Relaxed structures: Sn7Ge2Si7

In Sn7Ge2Si7, every Sn atom was replaced by Al or Ta. Each began in the structure of Sn7Ge2Si7, and the atoms and the lattice relaxed within its symmetry.

Al7Ge2Si7 (P3m1), unstable to distortion according to a learned potential, relaxed in PBEsol (VASP):
{"group": "P3m1", "cell": {"a": 3.735, "c": 29.191}, "sites": [["Al", "1a", 0, 0, 0.2004], ["Al", "1a", 0, 0, 0.2886], ["Al", "1a", 0, 0, 0.7113], ["Al", "1b", "1/3", "2/3", 0.1442], ["Al", "1c", "2/3", "1/3", 0.3455], ["Al", "1c", "2/3", "1/3", 0.4334], ["Al", "1c", "2/3", "1/3", 0.8365], ["Ge", "1b", "1/3", "2/3", 0.5859], ["Ge", "1b", "1/3", "2/3", 0.6684], ["Si", "1a", 0, 0, 0.0306], ["Si", "1a", 0, 0, 0.4754], ["Si", "1a", 0, 0, 0.5545], ["Si", "1a", 0, 0, 0.7941], ["Si", "1a", 0, 0, 0.9505], ["Si", "1b", "1/3", "2/3", 0.0603], ["Si", "1c", "2/3", "1/3", 0.9205]]}

Al7Ge2Si7 (P3m1), held on the lattice of Sn7Ge2Si7, relaxed in r2SCAN (VASP):
{"group": "P3m1", "cell": {"a": 4.192, "c": 27.844}, "sites": [["Al", "1a", 0, 0, 0.2], ["Al", "1a", 0, 0, 0.2949], ["Al", "1a", 0, 0, 0.7077], ["Al", "1b", "1/3", "2/3", 0.1475], ["Al", "1c", "2/3", "1/3", 0.3474], ["Al", "1c", "2/3", "1/3", 0.4441], ["Al", "1c", "2/3", "1/3", 0.8285], ["Ge", "1b", "1/3", "2/3", 0.5834], ["Ge", "1b", "1/3", "2/3", 0.6724], ["Si", "1a", 0, 0, 0.0319], ["Si", "1a", 0, 0, 0.4685], ["Si", "1a", 0, 0, 0.5534], ["Si", "1a", 0, 0, 0.7964], ["Si", "1a", 0, 0, 0.9456], ["Si", "1b", "1/3", "2/3", 0.0578], ["Si", "1c", "2/3", "1/3", 0.9203]]}

Al7Ge2Si7 (P3m1), held on the lattice of Sn7Ge2Si7, relaxed in PBEsol (VASP):
{"group": "P3m1", "cell": {"a": 4.174, "c": 27.781}, "sites": [["Al", "1a", 0, 0, 0.2001], ["Al", "1a", 0, 0, 0.2952], ["Al", "1a", 0, 0, 0.7079], ["Al", "1b", "1/3", "2/3", 0.1472], ["Al", "1c", "2/3", "1/3", 0.348], ["Al", "1c", "2/3", "1/3", 0.4448], ["Al", "1c", "2/3", "1/3", 0.8285], ["Ge", "1b", "1/3", "2/3", 0.5831], ["Ge", "1b", "1/3", "2/3", 0.6723], ["Si", "1a", 0, 0, 0.0317], ["Si", "1a", 0, 0, 0.4682], ["Si", "1a", 0, 0, 0.5534], ["Si", "1a", 0, 0, 0.7968], ["Si", "1a", 0, 0, 0.9453], ["Si", "1b", "1/3", "2/3", 0.0572], ["Si", "1c", "2/3", "1/3", 0.9203]]}
